Relaxed structures: Be3Cd2Zn2Se7

In Be3Cd2Zn2Se7, one Se atom in 21 (site 2 of 7) was replaced by As or Te. All runs used one cell of 42 atoms, in which the atoms and the lattice relaxed.

Be3Cd2Zn2Se7 (Cm), relaxed in r2SCAN:
{"group": "Cm", "cell": {"a": 6.805, "b": 3.929, "c": 23.058, "beta": 95.66}, "sites": [["Be", "2a", 0.2121, 0.5, 0.1361], ["Be", "2a", 0.2888, 0, 0.8659], ["Be", "2a", 0.358, 0.5, 0.5737], ["Cd", "2a", 0.072, 0.5, 0.7166], ["Cd", "2a", 0.1414, 0, 0.4241], ["Se", "2a", 0.0344, 0.5, 0.6026], ["Se", "2a", 0.1034, 0, 0.3105], ["Se", "2a", 0.18, 0.5, 0.0399], ["Se", "2a", 0.2564, 0, 0.77], ["Se", "2a", 0.3259, 0.5, 0.4777], ["Se", "2a", 0.3885, 0, 0.1654], ["Se", "2a", 0.4651, 0.5, 0.895], ["Zn", "2a", 0.0004, 0, 0.0011], ["Zn", "2a", 0.4237, 0, 0.2715]]}

Be3Cd2Zn2Se7 (Cm), relaxed in PBEsol:
{"group": "Cm", "cell": {"a": 6.754, "b": 3.899, "c": 22.896, "beta": 95.65}, "sites": [["Be", "2a", 0.142, 0, 0.4259], ["Be", "2a", 0.2113, 0.5, 0.1338], ["Be", "2a", 0.2878, 0, 0.8635], ["Cd", "2a", 0.3585, 0.5, 0.5758], ["Cd", "2a", 0.4279, 0, 0.2838], ["Se", "2a", 0.0351, 0, 0.1054], ["Se", "2a", 0.1116, 0.5, 0.8349], ["Se", "2a", 0.174, 0, 0.5222], ["Se", "2a", 0.2434, 0.5, 0.2301], ["Se", "2a", 0.32, 0, 0.96], ["Se", "2a", 0.3965, 0.5, 0.6893], ["Se", "2a", 0.4659, 0, 0.3978], ["Zn", "2a", 0.0762, 0.5, 0.7285], ["Zn", "2a", 0.4997, 0.5, 0.9991]]}

As substituting for Se (site 2 of 7) in Be3Cd2Zn2Se7 (Cm), 1 in 21, relaxed in r2SCAN:
42
Lattice="0.0001 6.7926 -0.0014 5.8827 -3.3962 -0.0014 -1.9526 -1.1273 -22.9566" pbc="T T T"
Se 1.967 -1.128 -20.556
Se 0.006 2.268 -20.557
Se 3.928 2.268 -20.558
Be 0.006 0.004 -19.902
Be 3.928 0.004 -19.903
Be 1.968 3.4 -19.904
Se 0.006 0.003 -17.686
Se 3.928 0.003 -17.688
Se 1.966 3.399 -17.69
Cd 3.927 -2.261 -16.444
Cd 1.967 1.136 -16.444
Cd 0.006 4.532 -16.444
Se 3.927 -2.261 -13.831
Se 1.966 1.135 -13.831
Se 0.005 4.532 -13.831
Be 1.966 -1.129 -13.158
Be 0.007 2.268 -13.159
Be 3.927 2.267 -13.16
Se 1.97 -1.133 -10.964
Se 0.002 2.265 -10.965
Se 3.926 2.272 -10.966
Cd 0.01 0 -9.709
Cd 3.927 0.008 -9.71
Cd 1.962 3.397 -9.707
Se 0 0.004 -7.123
Se 3.925 -0.002 -7.124
Se 1.969 3.401 -7.121
Zn 1.965 1.134 -6.211
Zn 0.003 4.531 -6.211
Zn 3.929 -2.26 -6.142
Se 1.961 1.133 -3.792
Se 0.001 4.528 -3.792
As 3.921 -2.265 -3.746
Be 1.997 -1.152 -3.178
Be -0.031 2.246 -3.183
Be 3.923 2.305 -3.18
Se 1.954 -1.131 -0.921
Se 0.001 2.265 -0.924
Se 3.92 2.258 -0.923
Zn 5.874 -3.393 -0.052
Zn 3.92 -0.009 -0.052
Zn 1.965 3.399 -0.053

As substituting for Se (site 2 of 7) in Be3Cd2Zn2Se7 (Cm), 1 in 21, relaxed in PBEsol:
42
Lattice="0.0002 6.7402 -0.0012 5.8373 -3.3699 -0.0012 -1.9387 -1.1193 -22.7952" pbc="T T T"
Se 1.951 -1.121 -20.4
Se 0.006 2.25 -20.401
Se 3.897 2.25 -20.402
Be 0.006 0.003 -19.766
Be 3.897 0.003 -19.767
Be 1.952 3.373 -19.767
Se 0.004 0.002 -17.559
Se 3.896 0.003 -17.56
Se 1.95 3.372 -17.561
Cd 3.896 -2.244 -16.322
Cd 1.95 1.126 -16.321
Cd 0.005 4.496 -16.321
Se 3.896 -2.244 -13.731
Se 1.951 1.126 -13.73
Se 0.005 4.496 -13.73
Be 1.95 -1.121 -13.079
Be 0.006 2.25 -13.08
Be 3.896 2.25 -13.081
Se 1.955 -1.125 -10.893
Se 0 2.247 -10.893
Se 3.895 2.255 -10.894
Cd 0.01 -0.001 -9.64
Cd 3.896 0.009 -9.642
Cd 1.944 3.369 -9.639
Se -0.003 0.006 -7.078
Se 3.895 -0.006 -7.079
Se 1.957 3.377 -7.076
Zn 1.949 1.125 -6.171
Zn 0.003 4.496 -6.171
Zn 3.898 -2.243 -6.087
Se 1.947 1.124 -3.759
Se 0.001 4.494 -3.759
As 3.891 -2.247 -3.707
Be 1.973 -1.138 -3.163
Be -0.024 2.233 -3.166
Be 3.893 2.278 -3.164
Se 1.939 -1.121 -0.919
Se 0.003 2.249 -0.921
Se 3.89 2.239 -0.92
Zn 5.829 -3.367 -0.047
Zn 3.89 -0.008 -0.047
Zn 1.951 3.373 -0.048

Te substituting for Se (site 2 of 7) in Be3Cd2Zn2Se7 (Cm), 1 in 21, relaxed in r2SCAN:
42
Lattice="0 6.8321 -0.0003 5.9168 -3.4161 -0.0003 -1.9707 -1.1378 -23.0249" pbc="T T T"
Zn 1.973 -1.149 -23.019
Zn 0.01 2.283 -23.019
Zn 3.936 2.283 -23.019
Se 1.974 -1.144 -20.583
Se 0.006 2.281 -20.584
Se 3.94 2.281 -20.584
Be 0.002 0 -19.924
Be 3.946 0.001 -19.924
Be 1.972 3.416 -19.912
Se 0.004 0.002 -17.723
Se 3.948 0.002 -17.723
Se 1.971 3.416 -17.71
Cd 3.948 -2.275 -16.507
Cd 1.976 1.135 -16.498
Cd -0.001 4.56 -16.498
Se 3.945 -2.277 -13.886
Se 1.972 1.139 -13.875
Se 0 4.554 -13.875
Be 1.975 -1.139 -13.22
Be -0.003 2.276 -13.22
Be 3.945 2.28 -13.22
Se 1.987 -1.145 -11.017
Se -0.011 2.271 -11.017
Se 3.946 2.293 -11.018
Cd 0.019 -0.009 -9.803
Cd 3.946 0.021 -9.803
Cd 1.957 3.407 -9.803
Se 0.026 -0.014 -7.193
Se 3.945 0.029 -7.193
Se 1.948 3.402 -7.193
Zn 3.945 -2.277 -6.406
Zn 1.973 1.139 -6.256
Zn 0.001 4.555 -6.256
Te 3.944 -2.278 -3.828
Se 1.972 1.139 -3.799
Se 0 4.555 -3.799
Be 1.867 -1.078 -3.088
Be 3.944 2.156 -3.088
Be 0.104 2.338 -3.088
Se 1.954 -1.129 -0.877
Se 0.017 2.287 -0.877
Se 3.944 2.256 -0.877

Te substituting for Se (site 2 of 7) in Be3Cd2Zn2Se7 (Cm), 1 in 21, relaxed in PBEsol:
42
Lattice="-0.0001 6.7832 -0.0001 5.8743 -3.3916 -0.0001 -1.9573 -1.13 -22.849" pbc="T T T"
Zn 1.958 -1.141 -22.838
Zn 0.009 2.266 -22.838
Zn 3.907 2.266 -22.838
Se 1.958 -1.137 -20.413
Se 0.004 2.264 -20.414
Se 3.911 2.264 -20.414
Be 0 -0.001 -19.775
Be 3.916 0.001 -19.775
Be 1.957 3.391 -19.763
Se 0.003 0 -17.582
Se 3.918 0.002 -17.582
Se 1.956 3.39 -17.57
Cd 3.919 -2.26 -16.375
Cd 1.96 1.127 -16.365
Cd -0.002 4.525 -16.365
Se 3.918 -2.26 -13.775
Se 1.958 1.131 -13.764
Se 0 4.522 -13.764
Be 1.961 -1.131 -13.132
Be -0.002 2.26 -13.132
Be 3.917 2.264 -13.132
Se 1.975 -1.138 -10.938
Se -0.012 2.254 -10.938
Se 3.918 2.279 -10.938
Cd 0.022 -0.01 -9.731
Cd 3.919 0.024 -9.731
Cd 1.941 3.382 -9.73
Se 0.026 -0.014 -7.143
Se 3.917 0.029 -7.143
Se 1.933 3.377 -7.142
Zn 3.917 -2.261 -6.359
Zn 1.959 1.131 -6.21
Zn 0 4.522 -6.21
Te 3.916 -2.261 -3.791
Se 1.958 1.13 -3.766
Se 0 4.522 -3.766
Be 1.853 -1.071 -3.072
Be 3.916 2.14 -3.072
Be 0.104 2.321 -3.072
Se 1.94 -1.121 -0.87
Se 3.915 2.241 -0.871
Se 0.016 2.27 -0.871
